Relaxed structures: Pd2TlSe3

The amount of Al in Pd2TlSe3 was varied, by putting it in place of one Tl atom in cells of 36 and 24 atoms. In each cell the atoms and the lattice relaxed.

Pd2TlSe3 (P-3m1), relaxed in PBEsol (VASP) (doubtful: two programs disagree under PBEsol):
{"group": "P-3m1", "cell": {"a": 7.414, "c": 5.552}, "sites": [["Pd", "1a", 0, 0, 0], ["Pd", "3e", 0, 0.5, 0], ["Se", "6i", 0.1692, 0.3384, 0.2265], ["Tl", "2d", "1/3", "2/3", 0.644]]}

Al substituting for Tl in Pd2TlSe3 (P-3m1), 16.7% Al, relaxed in r2SCAN (VASP):
{"group": "R3", "cell": {"a": 12.956, "c": 16.622}, "sites": [["Al", "3a", 0, 0, 0.8649], ["Pd", "9b", 0.0003, 0.3322, 0.6676], ["Pd", "9b", 0.0005, 0.8317, 0.3333], ["Pd", "9b", 0.0011, 0.8382, 0.6789], ["Pd", "9b", 0.1597, 0.1585, 0.9831], ["Se", "9b", 0.0012, 0.1603, 0.0647], ["Se", "9b", 0.0119, 0.5085, 0.2585], ["Se", "9b", 0.1572, 0.001, 0.7616], ["Se", "9b", 0.1651, 0.0013, 0.4079], ["Se", "9b", 0.1654, 0.8276, 0.9186], ["Se", "9b", 0.167, 0.8247, 0.2645], ["Tl", "3a", 0, 0, 0.2132], ["Tl", "3a", 0, 0, 0.5507], ["Tl", "9b", 0.0043, 0.677, 0.1184]]}

Al substituting for Tl in Pd2TlSe3 (P-3m1), 16.7% Al, relaxed in PBEsol (VASP):
{"group": "R3", "cell": {"a": 12.93, "c": 15.629}, "sites": [["Al", "3a", 0, 0, 0.1254], ["Pd", "9b", 0.0013, 0.8333, 0.6663], ["Pd", "9b", 0.0026, 0.3354, 0.9982], ["Pd", "9b", 0.1592, 0.1589, 0.0129], ["Pd", "9b", 0.1649, 0.164, 0.3263], ["Se", "9b", 0.0003, 0.1621, 0.9276], ["Se", "9b", 0.0004, 0.1566, 0.2408], ["Se", "9b", 0.0027, 0.5015, 0.4161], ["Se", "9b", 0.0043, 0.5052, 0.0746], ["Se", "9b", 0.1663, 0.001, 0.5872], ["Se", "9b", 0.1678, 0.8284, 0.0801], ["Tl", "3a", 0, 0, 0.4493], ["Tl", "3a", 0, 0, 0.7859], ["Tl", "9b", 0.0086, 0.6687, 0.5495]]}

Al substituting for Tl in Pd2TlSe3 (P-3m1), 16.7% Al, relaxed in SOGGA11 (VASP):
{"group": "R3", "cell": {"a": 12.878, "c": 15.499}, "sites": [["Al", "3a", 0, 0, 0.4619], ["Pd", "9b", 0.0019, 0.8346, 0.9997], ["Pd", "9b", 0.0035, 0.3367, 0.3316], ["Pd", "9b", 0.1599, 0.1593, 0.3461], ["Pd", "9b", 0.1649, 0.1628, 0.6597], ["Se", "9b", 0.0006, 0.163, 0.2572], ["Se", "9b", 0.0015, 0.1586, 0.5689], ["Se", "9b", 0.0031, 0.5002, 0.7537], ["Se", "9b", 0.0045, 0.5063, 0.4114], ["Se", "9b", 0.1673, 0.4991, 0.5825], ["Se", "9b", 0.1689, 0.8298, 0.4186], ["Tl", "3a", 0, 0, 0.1236], ["Tl", "3a", 0, 0, 0.7862], ["Tl", "9b", 0.0078, 0.6688, 0.8802]]}

Al substituting for Tl in Pd2TlSe3 (P-3m1), 25% Al, relaxed in r2SCAN (VASP) (doubtful: two programs disagree under PBEsol):
{"group": "P3m1", "cell": {"a": 7.483, "c": 10.768}, "sites": [["Al", "1a", 0, 0, 0.1926], ["Pd", "1b", "1/3", "2/3", 0.009], ["Pd", "1b", "1/3", "2/3", 0.4806], ["Pd", "3d", 0.3178, 0.1589, 0.0203], ["Pd", "3d", 0.328, 0.164, 0.4879], ["Se", "3d", 0.1556, 0.3112, 0.362], ["Se", "3d", 0.162, 0.3241, 0.8951], ["Se", "3d", 0.5016, 0.0032, 0.128], ["Se", "3d", 0.5035, 0.0069, 0.6048], ["Tl", "1a", 0, 0, 0.6759], ["Tl", "1c", "2/3", "1/3", 0.3217], ["Tl", "1c", "2/3", "1/3", 0.8264]]}

Al substituting for Tl in Pd2TlSe3 (P-3m1), 25% Al, relaxed in PBEsol (VASP) (doubtful: two programs disagree under PBEsol):
{"group": "P3m1", "cell": {"a": 7.409, "c": 10.42}, "sites": [["Al", "1a", 0, 0, 0.1817], ["Pd", "1b", "1/3", "2/3", 0.0065], ["Pd", "1b", "1/3", "2/3", 0.483], ["Pd", "3d", 0.3187, 0.1593, 0.0161], ["Pd", "3d", 0.3269, 0.1634, 0.4923], ["Se", "3d", 0.1574, 0.3148, 0.3619], ["Se", "3d", 0.1633, 0.3265, 0.8872], ["Se", "3d", 0.5014, 0.0028, 0.1296], ["Se", "3d", 0.5021, 0.0041, 0.6119], ["Tl", "1a", 0, 0, 0.6768], ["Tl", "1c", "2/3", "1/3", 0.3257], ["Tl", "1c", "2/3", "1/3", 0.8294]]}

Al substituting for Tl in Pd2TlSe3 (P-3m1), 25% Al, relaxed in SOGGA11 (VASP):
{"group": "P3m1", "cell": {"a": 7.468, "c": 11.222}, "sites": [["Al", "1a", 0, 0, 0.1865], ["Pd", "1b", "1/3", "2/3", 0.0342], ["Pd", "1b", "1/3", "2/3", 0.4548], ["Pd", "3d", 0.3185, 0.1592, 0.4684], ["Pd", "3d", 0.3282, 0.1641, 0.0419], ["Se", "3d", 0.1558, 0.3116, 0.3432], ["Se", "3d", 0.1597, 0.3194, 0.9261], ["Se", "3d", 0.5008, 0.0016, 0.1501], ["Se", "3d", 0.5037, 0.0074, 0.5754], ["Tl", "1a", 0, 0, 0.6923], ["Tl", "1c", "2/3", "1/3", 0.3206], ["Tl", "1c", "2/3", "1/3", 0.7966]]}
